Relaxed structures: KHS

Films of KHS with (11-20) faces were cut to different thicknesses. Each has the bulk's composition, and bare surfaces. Indices refer to the conventional cell of the ordered crystal (R3m). The in-plane lattice was held at the bulk's, and all atoms relaxed.

KHS (R3m), relaxed in HSE06 (our DFT code):
{"group": "R3m", "cell": {"a": 4.987, "c": 9.928}, "sites": [["H", "3a", 0, 0, 0.3687], ["K", "3a", 0, 0, 0.9992], ["S", "3a", 0, 0, 0.5041]]}

KHS (R3m), relaxed in mBEEF (VASP):
{"group": "R3m", "cell": {"a": 4.985, "c": 10.046}, "sites": [["H", "3a", 0, 0, 0.3695], ["K", "3a", 0, 0, 0], ["S", "3a", 0, 0, 0.5024]]}

The (11-20) surface of KHS (R3m), 4.9 Å film, relaxed in HSE06 (our DFT code):
6
Lattice="4.3869 0.0447 0 -1.3487 6.504 0 0 0 15.4592" pbc="T T F"
H -0.214 6.038 5.83
S 0.916 6.378 6.473
K 1.556 3.066 6.734
K 3.075 6.34 8.725
S -0.603 3.104 8.986
H 2.654 2.809 9.629

The (11-20) surface of KHS (R3m), 4.9 Å film, relaxed in PBEsol (our DFT code):
6
Lattice="4.2767 0 0 -1.3796 6.37 0 0 0 15.4592" pbc="T T F"
H -0.316 5.897 5.888
S 0.861 6.226 6.484
K 1.502 2.986 6.712
K -1.326 6.171 8.747
S -0.587 3.041 8.976
H 2.513 2.712 9.571

The (11-20) surface of KHS (R3m), 4.9 Å film, relaxed in r2SCAN (our DFT code):
6
Lattice="4.3388 0.0267 0 -1.3599 6.4445 0 0 0 15.4592" pbc="T T F"
H -0.257 5.97 5.891
S 0.901 6.312 6.484
K 1.528 3.038 6.7
K 3.018 6.273 8.759
S -0.589 3.076 8.975
H 2.592 2.761 9.568

The (11-20) surface of KHS (R3m), 4.9 Å film, relaxed in mBEEF (VASP):
6
Lattice="4.4154 0.072 0 -1.3171 6.5279 0 0 0 15.4592" pbc="T T F"
H -0.166 6.064 5.845
S 0.959 6.413 6.477
K 1.575 3.097 6.73
K 3.125 6.396 8.729
S -0.59 3.113 8.982
H 2.7 2.836 9.614

The (11-20) surface of KHS (R3m), 7.4 Å film, relaxed in HSE06 (our DFT code):
9
Lattice="4.3869 0.0447 0 -1.3487 6.504 0 0 0 17.9183" pbc="T T F"
H -0.255 6.217 5.958
S 0.934 6.468 6.536
K 1.483 3.175 6.628
H 2.856 2.081 8.959
S 3.691 3.136 8.959
K -1.228 6.282 8.959
K 1.483 3.175 11.291
S 0.934 6.468 11.382
H -0.255 6.217 11.96

The (11-20) surface of KHS (R3m), 7.4 Å film, relaxed in PBEsol (our DFT code):
9
Lattice="4.2767 0 0 -1.3796 6.37 0 0 0 17.9183" pbc="T T F"
H -0.33 6.081 6.014
K 1.414 3.091 6.642
S 0.887 6.332 6.569
H 2.714 1.96 8.959
S 3.569 3.021 8.959
K -1.254 6.156 8.959
K 1.414 3.091 11.276
S 0.887 6.332 11.349
H -0.33 6.081 11.905

The (11-20) surface of KHS (R3m), 7.4 Å film, relaxed in r2SCAN (our DFT code):
9
Lattice="4.3388 0.0267 0 -1.3599 6.4445 0 0 0 17.9183" pbc="T T F"
H -0.275 6.148 5.997
S 0.926 6.403 6.55
K 1.451 3.134 6.616
H 2.779 2.053 8.959
S 3.636 3.09 8.959
K -1.253 6.238 8.959
K 1.451 3.134 11.302
S 0.926 6.403 11.368
H -0.275 6.148 11.921

The (11-20) surface of KHS (R3m), 7.4 Å film, relaxed in mBEEF (VASP):
9
Lattice="4.4154 0.072 0 -1.3171 6.5279 0 0 0 17.9183" pbc="T T F"
H -0.21 6.234 5.949
S 0.969 6.492 6.527
K 1.522 3.2 6.613
H 2.891 2.147 8.959
S 3.737 3.18 8.959
K -1.22 6.314 8.959
K 1.522 3.2 11.305
S 0.969 6.492 11.391
H -0.21 6.234 11.969

The (11-20) surface of KHS (R3m), 9.8 Å film, relaxed in HSE06 (our DFT code):
12
Lattice="4.3869 0.0447 0 -1.3487 6.504 0 0 0 20.3775" pbc="T T F"
H -0.265 6.255 5.886
S 0.907 6.506 6.497
K 1.508 3.217 6.653
K -1.306 6.351 8.866
H 2.807 2.217 9.035
S 3.733 3.19 8.999
H -0.061 5.446 11.343
S 0.866 6.42 11.379
K 1.562 3.121 11.511
K 3.027 6.492 13.724
S -0.612 3.232 13.881
H 2.603 3.025 14.492

The (11-20) surface of KHS (R3m), 9.8 Å film, relaxed in PBEsol (our DFT code) (doubtful: this method may have relaxed the cell to another structure than the given one):
12
Lattice="4.2767 0 0 -1.3796 6.37 0 0 0 20.3775" pbc="T T F"
H -0.377 6.261 6.149
S 2.254 0.129 6.63
K 1.358 3.264 6.651
H 2.802 1.931 8.446
S 3.567 2.959 8.927
K -1.3 6.121 9.046
K 1.528 2.936 11.332
S 0.739 6.144 11.451
H -0.026 5.116 11.931
K 4.186 0.079 13.727
S -0.575 3.314 13.747
H 2.451 3.076 14.228

The (11-20) surface of KHS (R3m), 9.8 Å film, relaxed in r2SCAN (our DFT code):
12
Lattice="4.3388 0.0267 0 -1.3599 6.4445 0 0 0 20.3775" pbc="T T F"
H -0.289 6.196 5.941
S 0.9 6.446 6.519
K 1.477 3.184 6.642
K -1.313 6.298 8.89
H 2.739 2.172 9.006
S 3.678 3.136 9
H -0.11 5.381 11.371
S 0.828 6.345 11.377
K 1.537 3.089 11.488
K 2.966 6.419 13.736
S -0.589 3.21 13.858
H 2.56 2.987 14.436

The (11-20) surface of KHS (R3m), 9.8 Å film, relaxed in mBEEF (VASP):
12
Lattice="4.4154 0.072 0 -1.3171 6.5279 0 0 0 20.3775" pbc="T T F"
H -0.208 6.268 5.87
S 0.952 6.526 6.483
K 1.539 3.235 6.634
K -1.283 6.385 8.857
H 2.836 2.275 9.04
S 3.767 3.23 8.986
H -0.031 5.503 11.338
S 0.901 6.458 11.391
K 1.584 3.157 11.521
K 3.088 6.535 13.744
S -0.597 3.226 13.895
H 2.658 3.04 14.508

The (11-20) surface of KHS (R3m), 12.3 Å film, relaxed in HSE06 (our DFT code):
15
Lattice="4.3869 0.0447 0 -1.3487 6.504 0 0 0 22.8366" pbc="T T F"
H -0.271 6.281 5.902
S 2.258 0.035 6.494
K 1.494 3.249 6.613
S 3.715 3.211 8.947
K -1.289 6.371 8.88
H 2.805 2.221 8.966
K 1.504 3.166 11.418
H -0.119 5.593 11.418
S 0.916 6.453 11.418
H 2.805 2.221 13.871
S 3.715 3.211 13.889
K -1.289 6.371 13.956
K 1.494 3.249 16.224
S 2.258 0.035 16.343
H -0.271 6.281 16.935

The (11-20) surface of KHS (R3m), 12.3 Å film, relaxed in PBEsol (our DFT code) (doubtful: this method may have relaxed the cell to another structure than the given one):
15
Lattice="4.2767 0 0 -1.3796 6.37 0 0 0 22.8366" pbc="T T F"
H -0.352 6.313 6.072
S 2.255 0.192 6.606
K 1.361 3.314 6.684
H 2.74 2.041 8.61
S 3.57 3.055 8.992
K -1.294 6.216 8.985
K 1.474 2.89 11.418
H -0.197 5.191 11.418
S 0.816 6.099 11.418
S 3.57 3.055 13.845
K -1.294 6.216 13.852
H 2.74 2.041 14.227
S 2.255 0.192 16.231
K 1.361 3.314 16.153
H -0.352 6.313 16.765

The (11-20) surface of KHS (R3m), 12.3 Å film, relaxed in r2SCAN (our DFT code):
15
Lattice="4.3388 0.0267 0 -1.3599 6.4445 0 0 0 22.8366" pbc="T T F"
H -0.291 6.222 5.964
S 2.264 0.038 6.525
K 1.464 3.218 6.614
K -1.298 6.325 8.909
H 2.737 2.184 8.952
S 3.662 3.161 8.963
K 1.487 3.125 11.418
H -0.156 5.501 11.418
S 0.871 6.37 11.418
H 2.737 2.184 13.884
S 3.662 3.161 13.874
K -1.298 6.325 13.928
K 1.464 3.218 16.223
S 2.264 0.038 16.312
H -0.291 6.222 16.872

The (11-20) surface of KHS (R3m), 12.3 Å film, relaxed in mBEEF (VASP):
15
Lattice="4.4154 0.072 0 -1.3171 6.5279 0 0 0 22.8366" pbc="T T F"
H -0.213 6.283 5.879
S 0.955 6.547 6.473
K 1.531 3.256 6.59
S 3.754 3.249 8.933
K -1.266 6.403 8.863
H 2.839 2.278 8.989
K 1.531 3.221 11.418
H -0.097 5.658 11.418
S 0.941 6.499 11.418
H 2.839 2.278 13.847
S 3.754 3.249 13.904
K -1.266 6.403 13.974
K 1.531 3.256 16.246
S 0.955 6.547 16.364
H -0.213 6.283 16.958
